Relaxed structures: YInV2O8

In YInV2O8, one V atom in 8 (site 2 of 2) was replaced by Ti or Mo. All runs used one cell of 48 atoms, in which the atoms and the lattice relaxed.

YInV2O8 (I-4m2), relaxed in r2SCAN:
{"group": "I-4m2", "cell": {"a": 6.984, "c": 6.282}, "sites": [["In", "2d", 0, 0.5, 0.75], ["O", "8i", 0, 0.1906, 0.6718], ["O", "8i", 0, 0.3134, 0.0758], ["V", "2b", 0, 0, 0.5], ["V", "2c", 0, 0.5, 0.25], ["Y", "2a", 0, 0, 0]]}

Ti substituting for V (site 2 of 2) in YInV2O8 (I-4m2), 1 in 8, spin-polarized, relaxed in r2SCAN:
{"group": "I-42m", "cell": {"a": 9.905, "c": 12.61}, "sites": [["In", "4c", 0, 0.5, 0], ["In", "4e", 0, 0, 0.2514], ["O", "8i", 0.0931, 0.0931, 0.9131], ["O", "8i", 0.095, 0.095, 0.4036], ["O", "8i", 0.1551, 0.1551, 0.2057], ["O", "8i", 0.1554, 0.1554, 0.7098], ["O", "16j", 0.0923, 0.406, 0.8365], ["O", "16j", 0.1531, 0.3441, 0.537], ["Ti", "2b", 0, 0, 0.5], ["V", "2a", 0, 0, 0], ["V", "4d", 0, 0.5, 0.25], ["V", "8i", 0.2495, 0.2495, 0.6223], ["Y", "8i", 0.2491, 0.2491, 0.8721]]}

Ti substituting for V (site 2 of 2) in YInV2O8 (I-4m2), 1 in 8, spin-polarized, relaxed in PBEsol:
{"group": "I-42m", "cell": {"a": 9.897, "c": 12.54}, "sites": [["In", "4c", 0, 0.5, 0], ["In", "4e", 0, 0, 0.2525], ["O", "8i", 0.0939, 0.0939, 0.9133], ["O", "8i", 0.0955, 0.0955, 0.4037], ["O", "8i", 0.1549, 0.1549, 0.2062], ["O", "8i", 0.1559, 0.1559, 0.7107], ["O", "16j", 0.0927, 0.4052, 0.8363], ["O", "16j", 0.1531, 0.3441, 0.5364], ["Ti", "2b", 0, 0, 0.5], ["V", "2a", 0, 0, 0], ["V", "4d", 0, 0.5, 0.25], ["V", "8i", 0.2496, 0.2496, 0.6223], ["Y", "8i", 0.2496, 0.2496, 0.8722]]}

Mo substituting for V (site 2 of 2) in YInV2O8 (I-4m2), 1 in 8, relaxed in r2SCAN:
{"group": "I-42m", "cell": {"a": 9.922, "c": 12.657}, "sites": [["In", "4c", 0, 0.5, 0], ["In", "4e", 0, 0, 0.24], ["Mo", "2b", 0, 0, 0.5], ["O", "8i", 0.0924, 0.0924, 0.9122], ["O", "8i", 0.0962, 0.0962, 0.4106], ["O", "8i", 0.1534, 0.1534, 0.7086], ["O", "8i", 0.1571, 0.1571, 0.2104], ["O", "16j", 0.0922, 0.4058, 0.8365], ["O", "16j", 0.1546, 0.3437, 0.5366], ["V", "2a", 0, 0, 0], ["V", "4d", 0, 0.5, 0.25], ["V", "8i", 0.2491, 0.2491, 0.6231], ["Y", "8i", 0.2465, 0.2465, 0.8718]]}

Mo substituting for V (site 2 of 2) in YInV2O8 (I-4m2), 1 in 8, relaxed in PBEsol:
{"group": "I-42m", "cell": {"a": 9.918, "c": 12.591}, "sites": [["In", "4c", 0, 0.5, 0], ["In", "4e", 0, 0, 0.24], ["Mo", "2b", 0, 0, 0.5], ["O", "8i", 0.0929, 0.0929, 0.9124], ["O", "8i", 0.0966, 0.0966, 0.4107], ["O", "8i", 0.1537, 0.1537, 0.7093], ["O", "8i", 0.1574, 0.1574, 0.2112], ["O", "16j", 0.0928, 0.4053, 0.8365], ["O", "16j", 0.155, 0.3435, 0.5359], ["V", "2a", 0, 0, 0], ["V", "4d", 0, 0.5, 0.25], ["V", "8i", 0.2491, 0.2491, 0.6232], ["Y", "8i", 0.2465, 0.2465, 0.8719]]}
